Relaxed structures: In3BiSe

Films of In3BiSe with (100) faces were cut to different thicknesses. Each has the bulk's composition, and bare surfaces. Indices refer to the conventional cell of the ordered crystal (P21/m). The in-plane lattice was held at the bulk's, and all atoms relaxed.

The (100) surface of In3BiSe (P21/m), 6.5 Å film, relaxed in PBEsol:
10
Lattice="4.4261 0 0 0 10.0962 0 0 0 19.131" pbc="T T F"
In 3.32 9.9 6.964
Se 1.107 1.681 7.424
Bi 1.107 5.787 7.959
In 3.32 3.503 8.38
In 3.32 7.683 9.26
In 1.107 0.427 9.871
In 1.107 4.608 10.751
Bi 3.32 2.323 11.172
Se 3.32 6.429 11.707
In 1.107 8.307 12.167

The (100) surface of In3BiSe (P21/m), 13.0 Å film, relaxed in PBEsol:
20
Lattice="4.4261 0 0 0 10.0962 0 0 0 25.6243" pbc="T T F"
In 3.32 1.889 6.318
Se 1.107 3.653 6.711
In 1.107 0.044 7.839
In 3.32 4.75 8.289
Bi 1.107 7.317 9.373
Bi 3.32 1.687 9.569
In 3.32 8.945 10.558
In 1.107 2.597 11.295
Se 3.32 4.718 11.935
In 1.107 6.628 12.252
In 3.32 9.592 13.372
Se 1.107 1.407 13.689
In 3.32 3.528 14.329
In 1.107 7.276 15.066
Bi 1.107 4.438 16.055
Bi 3.32 8.903 16.251
In 1.107 1.374 17.335
In 3.32 6.081 17.786
Se 3.32 2.472 18.913
In 1.107 4.235 19.306

The (100) surface of In3BiSe (P21/m), 19.5 Å film, relaxed in PBEsol:
30
Lattice="4.4261 0 0 0 10.0962 0 0 0 32.1176" pbc="T T F"
In 3.32 2.211 6.251
Se 1.107 3.969 6.609
In 1.107 0.388 7.746
In 3.32 5.028 8.237
Bi 1.107 7.541 9.168
Bi 3.32 2.024 9.516
In 3.32 9.189 10.218
In 1.107 2.92 11.269
In 1.107 6.752 12.043
Se 3.32 4.91 12.133
In 3.32 9.836 13.007
Se 1.107 1.493 13.548
In 3.32 3.356 14.52
In 1.107 7.606 14.831
Bi 3.32 9.347 15.946
Bi 1.107 4.888 16.172
In 3.32 6.629 17.286
In 1.107 0.783 17.597
Se 3.32 2.646 18.57
In 1.107 4.399 19.111
Se 1.107 9.324 19.985
In 3.32 7.483 20.074
In 3.32 1.218 20.849
In 1.107 5.046 21.9
Bi 1.107 2.114 22.602
Bi 3.32 6.694 22.949
In 1.107 9.206 23.881
In 3.32 3.75 24.372
Se 3.32 0.17 25.508
In 1.107 1.927 25.867
